Relaxed structures: NaTlS3

In NaTlS3, one S atom in 18 (next to 2 S) was replaced by P, Cl or As. All runs used one cell of 30 atoms, in which the atoms and the lattice relaxed.

NaTlS3 (Cm), relaxed in r2SCAN:
{"group": "Cm", "cell": {"a": 8.668, "b": 7.08, "c": 4.518, "beta": 109.1}, "sites": [["Na", "2a", 0.4997, 0.5, 0.984], ["S", "2a", 0.2396, 0.5, 0.3644], ["S", "4b", 0.2651, 0.2626, 0.1085], ["Tl", "2a", 0.442, 0, 0.6572]]}

P substituting for S (next to 2 S) in NaTlS3 (Cm), 1 in 18, spin-polarized, relaxed in r2SCAN:
30
Lattice="3.0367 0 -8.6228 -8.6372 0 -0.0515 -4.3186 10.6249 -0.0258" pbc="T T T"
Na -5.628 0 -8.588
Na -1.304 3.571 -8.578
Na -5.623 7.054 -8.604
Tl -5.641 3.574 -7.187
Tl -1.322 7.05 -7.162
Tl -1.288 0 -7.087
S -4.291 0 -5.976
S -0.021 3.552 -5.874
S -4.339 7.073 -5.9
S -4.906 1.688 -4.906
S -9.225 8.937 -4.932
S -0.599 1.863 -4.782
S -4.915 5.406 -4.774
S -4.918 8.762 -4.808
S -0.596 5.219 -4.748
Na 1.525 0 -4.345
Na -7.132 7.097 -4.267
Na -2.814 3.528 -4.242
Tl -7.107 3.531 -2.911
Tl -2.788 7.093 -2.885
Tl -2.941 0 -2.778
P -5.882 0 -1.59
S -1.504 3.512 -1.577
S -5.822 7.112 -1.602
S -2.136 5.22 -0.553
S -6.455 5.405 -0.578
S -6.425 1.678 -0.489
S -6.444 8.763 -0.475
S -10.744 8.947 -0.514
S -2.126 1.862 -0.449

P substituting for S (next to 2 S) in NaTlS3 (Cm), 1 in 18, spin-polarized, relaxed in PBEsol:
30
Lattice="2.8506 0 -8.1292 -8.6277 0 -0.2315 -4.3138 10.5311 -0.1158" pbc="T T T"
Na -5.825 6.995 -8.292
Na -1.511 3.536 -8.176
Na 2.813 0 -8.098
Tl -5.783 3.53 -6.967
Tl -1.469 7.001 -6.851
Tl -1.432 0 -6.783
S -4.407 0 -5.794
S -4.431 7.022 -5.73
S -0.117 3.509 -5.614
S -9.331 8.839 -4.828
S -5.017 1.693 -4.712
S -5.028 5.34 -4.623
S -5.035 8.703 -4.62
S -0.721 1.828 -4.504
S -0.714 5.191 -4.508
Na -7.257 7.024 -4.214
Na 1.386 0 -4.111
Na -2.943 3.507 -4.098
Tl -7.169 3.506 -2.923
Tl -2.855 7.026 -2.808
Tl -2.932 0 -2.746
P -5.797 0 -1.692
S -5.825 7.036 -1.68
S -1.511 3.496 -1.564
S -10.723 8.857 -0.716
S -6.41 1.674 -0.601
S -6.46 5.339 -0.623
S -6.45 8.707 -0.569
S -2.137 1.824 -0.453
S -2.146 5.193 -0.508

Cl substituting for S (next to 2 S) in NaTlS3 (Cm), 1 in 18, relaxed in r2SCAN:
30
Lattice="3.1065 0 -9.2116 -8.4158 0 0.1177 -4.2079 10.7448 0.0589" pbc="T T T"
S -3.285 2.449 -8.486
Tl -1.556 0 -8.431
Na -0.791 3.802 -8.444
Na -4.998 6.943 -8.385
S -7.493 8.296 -8.427
Tl -1.439 7.466 -7.585
Tl -5.647 3.278 -7.526
S -4.102 0 -6.106
S -0.485 1.89 -5.81
S -4.693 8.855 -5.751
Na -2.821 3.437 -5.654
S -0.616 5.205 -5.698
S -4.824 5.54 -5.64
Na -7.029 7.308 -5.595
S -7.795 3.572 -5.391
S -3.587 7.173 -5.449
S -4.874 1.651 -5.092
S -9.082 9.094 -5.033
Na 1.278 0 -4.75
Tl -3.373 0 -2.868
Cl -6.474 0 -2.061
Tl -6.6 3.176 -2.053
Tl -2.393 7.569 -2.112
S -1.339 3.382 -1.654
S -5.547 7.363 -1.596
S -2.043 1.855 -0.454
S -5.862 5.668 -0.462
S -10.07 5.077 -0.404
S -6.251 8.89 -0.395
Na -8.09 0 0.093

Cl substituting for S (next to 2 S) in NaTlS3 (Cm), 1 in 18, relaxed in PBEsol:
30
Lattice="3.1973 0 -9.0715 -8.4174 0 0.1984 -4.2087 10.5054 0.0992" pbc="T T T"
Tl -1.496 0 -8.325
S -3.223 2.388 -8.286
Na -0.697 3.674 -8.287
Na -4.906 6.832 -8.188
S -7.432 8.117 -8.187
Tl -1.344 7.244 -7.417
Tl -5.553 3.261 -7.317
S -4.054 0 -5.969
S -0.373 1.848 -5.844
S -4.581 8.657 -5.745
S -0.525 5.147 -5.479
Na -2.697 3.335 -5.442
S -4.734 5.358 -5.38
S -3.477 6.99 -5.318
Na -6.906 7.171 -5.343
S -7.686 3.516 -5.219
S -4.829 1.648 -4.94
S -9.038 8.858 -4.841
Na 1.336 0 -4.721
Tl -3.416 0 -2.714
Tl -2.487 7.389 -2.063
Cl -6.43 0 -1.955
Tl -6.695 3.117 -1.964
S -1.347 3.338 -1.634
S -5.556 7.167 -1.534
S -2.045 1.806 -0.431
S -5.881 5.475 -0.385
S -10.09 5.031 -0.285
S -6.253 8.7 -0.332
Na -8.12 0 0.167

As substituting for S (next to 2 S) in NaTlS3 (Cm), 1 in 18, spin-polarized, relaxed in r2SCAN:
30
Lattice="3.0512 0 -8.5927 -8.6734 0 -0.0485 -4.3367 10.6523 -0.0243" pbc="T T T"
Na -5.628 0 -8.555
Na -1.304 3.579 -8.55
Na -5.64 7.073 -8.574
Tl -1.354 0 -7.096
Tl -5.661 3.572 -7.15
Tl -1.324 7.081 -7.125
S -4.338 0 -5.906
S -0.019 3.572 -5.857
S -4.355 7.081 -5.881
S -4.928 1.688 -4.821
S -0.613 1.88 -4.776
S -4.935 5.417 -4.757
S -4.95 8.772 -4.801
S -9.265 8.965 -4.845
S -0.599 5.236 -4.733
Na 1.488 0 -4.494
Na -7.162 7.095 -4.26
Na -2.825 3.557 -4.235
Tl -7.155 3.533 -2.86
Tl -2.778 0 -2.832
Tl -2.819 7.119 -2.836
As -5.876 0 -1.659
S -1.517 3.511 -1.57
S -5.854 7.142 -1.594
S -6.465 5.436 -0.559
S -2.135 1.849 -0.456
S -2.128 5.217 -0.535
S -6.472 8.804 -0.48
S -10.815 8.908 -0.451
S -6.478 1.744 -0.427

As substituting for S (next to 2 S) in NaTlS3 (Cm), 1 in 18, spin-polarized, relaxed in PBEsol:
30
Lattice="2.857 0 -8.0622 -8.6766 0 -0.2427 -4.3383 10.5604 -0.1214" pbc="T T T"
Na -5.795 0 -8.293
Na -5.849 7.016 -8.267
Na -1.511 3.544 -8.146
Tl -5.807 3.529 -6.912
Tl -1.535 0 -6.787
Tl -1.469 7.031 -6.79
S -4.485 0 -5.674
S -4.467 7.022 -5.702
S -0.128 3.539 -5.581
S -9.417 8.863 -4.71
S -5.079 1.697 -4.589
S -5.073 5.353 -4.586
S -5.094 8.708 -4.612
S -0.756 1.852 -4.49
S -0.735 5.208 -4.464
Na 1.317 0 -4.293
Na -7.316 7.025 -4.188
Na -2.978 3.536 -4.066
Tl -7.238 3.505 -2.88
Tl -2.899 7.056 -2.759
Tl -2.793 0 -2.736
As -5.796 0 -1.834
S -5.866 7.075 -1.665
S -1.528 3.485 -1.544
S -10.788 8.821 -0.695
S -6.45 1.74 -0.574
S -6.466 5.368 -0.61
S -2.127 5.192 -0.489
S -6.464 8.754 -0.543
S -2.125 1.807 -0.422
